Relaxed structures: H4MnO2BrCl

In H4MnO2BrCl, every Mn atom was replaced by Mg, Co or Ni. Each began in the structure of H4MnO2BrCl, and the atoms and the lattice relaxed within its symmetry.

H4CoO2BrCl (Cm), spin-polarized, relaxed in PBE (Quantum ESPRESSO):
{"group": "Cm", "cell": {"a": 8.785, "b": 8.467, "c": 3.703, "beta": 110.36}, "sites": [["Br", "2a", 0.2176, 0, 0.6768], ["Cl", "2a", 0.2862, 0.5, 0.3223], ["Co", "2a", 0.4932, 0.5, 0.9944], ["H", "4b", 0.0974, 0.3048, 0.1145], ["H", "4b", 0.4046, 0.1913, 0.8865], ["O", "4b", 0.4995, 0.2626, 0.0024]]}

H4MgO2BrCl (Cm), held on the lattice of H4MnO2BrCl, relaxed in PBE (Quantum ESPRESSO):
{"group": "Cm", "cell": {"a": 8.35, "b": 8.815, "c": 3.849, "beta": 105.6}, "sites": [["Br", "2a", 0.2329, 0, 0.6189], ["Cl", "2a", 0.277, 0.5, 0.3755], ["H", "4b", 0.0899, 0.2971, 0.145], ["H", "4b", 0.4122, 0.1955, 0.8629], ["Mg", "2a", 0.4883, 0.5, 0.9894], ["O", "4b", 0.4987, 0.267, 0.0002]]}
